Relaxed structures: VPtSSe3

Biaxial strain was applied to VPtSSe3 in the (0001) plane. Positive strain is tensile. The atoms and the rest of the lattice relaxed, so that the only stress is the imposed one.

VPtSSe3 (P3m1), -1.5% biaxial strain in the (0001) plane, spin-polarized, relaxed in PBE+D3(BJ) (VASP):
{"group": "P3m1", "cell": {"a": 3.527, "c": 10.652}, "sites": [["Pt", "1a", 0, 0, 0.499], ["S", "1b", "1/3", "2/3", 0.127], ["Se", "1b", "1/3", "2/3", 0.632], ["Se", "1c", "2/3", "1/3", 0.365], ["Se", "1c", "2/3", "1/3", 0.8676], ["V", "1a", 0, 0, 0.0095]]}

VPtSSe3 (P3m1), -3% biaxial strain in the (0001) plane, spin-polarized, relaxed in PBE+D3(BJ) (VASP):
{"group": "P3m1", "cell": {"a": 3.474, "c": 10.87}, "sites": [["Pt", "1a", 0, 0, 0.498], ["S", "1b", "1/3", "2/3", 0.1278], ["Se", "1b", "1/3", "2/3", 0.6318], ["Se", "1c", "2/3", "1/3", 0.3635], ["Se", "1c", "2/3", "1/3", 0.869], ["V", "1a", 0, 0, 0.0101]]}

VPtSSe3 (P3m1), -4.5% biaxial strain in the (0001) plane, spin-polarized, relaxed in PBE+D3(BJ) (VASP):
{"group": "P3m1", "cell": {"a": 3.42, "c": 11.24}, "sites": [["Pt", "1a", 0, 0, 0.4949], ["S", "1b", "1/3", "2/3", 0.1289], ["Se", "1b", "1/3", "2/3", 0.6283], ["Se", "1c", "2/3", "1/3", 0.3619], ["Se", "1c", "2/3", "1/3", 0.8734], ["V", "1a", 0, 0, 0.0126]]}

VPtSSe3 (P3m1), -4.5% biaxial strain in the (0001) plane, other dimensions held, spin-polarized, relaxed in PBE+D3(BJ) (VASP):
{"group": "P3m1", "cell": {"a": 3.42, "c": 10.478}, "sites": [["Pt", "1a", 0, 0, 0.4974], ["S", "1b", "1/3", "2/3", 0.1337], ["Se", "1b", "1/3", "2/3", 0.6381], ["Se", "1c", "2/3", "1/3", 0.3564], ["Se", "1c", "2/3", "1/3", 0.8644], ["V", "1a", 0, 0, 0.01]]}
